Computed properties of Hf2Zr4Pt3Rh3 (Pmmn)

Hf2Zr4Pt3Rh3 was built from HfZr2Rh3 (Immm) by making a 2 + 2 superlattice of Rh and Pt (010) planes (on the ordered crystal's own axes).

Method
Structure relaxed by r2SCAN in the program VASP. Relaxed separately: PBEsol (Quantum ESPRESSO) and the machine-learned potential PET-MAD-S 1.6.

Computing times, on virtual CPUs of a shared AMD EPYC server
Method | k-points | One run
r2SCAN (VASP) | 10×4×2 | not given
PBEsol (Quantum ESPRESSO) | 10×4×2 | 20 min on 16 CPUs
PET-MAD-S 1.6 | n/a | under 1 s on 1 CPU
One run is the wall time to compute the 24-atom cell from scratch, at fixed geometry with those k-points, plus any analysis of its bands, orbitals and charges, which differs between methods.

The density of states is a broadened average over interpolated bands, and can be 20% or more from the value at the Fermi level itself.

Structure
{"space_group": "Pmmn (No. 59, origin choice 1)", "abc_angstrom": [3.447, 15.023, 8.542], "angles": [90, 90, 90], "sites": [["Zr", "4e", 0, 0.1749, 0.3696], ["Zr", "4e", 0, 0.1775, 0.88], ["Pt", "2b", 0.5, 0, 0.3753], ["Rh", "2b", 0, 0.5, 0.1264], ["Pt", "4e", 0, 0.3583, 0.3748], ["Rh", "4e", 0, 0.3591, 0.8747], ["Hf", "2a", 0, 0, 0.632], ["Hf", "2a", 0, 0, 0.1177]]}

Properties
Method | Formation energy (eV/atom) | Volume per atom (Å³) | Bulk modulus (GPa) | Density of states within 0.4 eV of E_F (states/eV per atom)
r2SCAN | −1.074 | 18.43 | n/a | 0.47
PBEsol | −0.966 | 18.04 | n/a | 0.55
PET-MAD-S 1.6 | −1.053 | 18.49 | 164 | n/a

It has no band gap in r2SCAN.

Stability
At 0 K, PET-MAD-S 1.6 finds it unstable, with imaginary vibration in a supercell of 48 atoms (down to 45i cm⁻¹).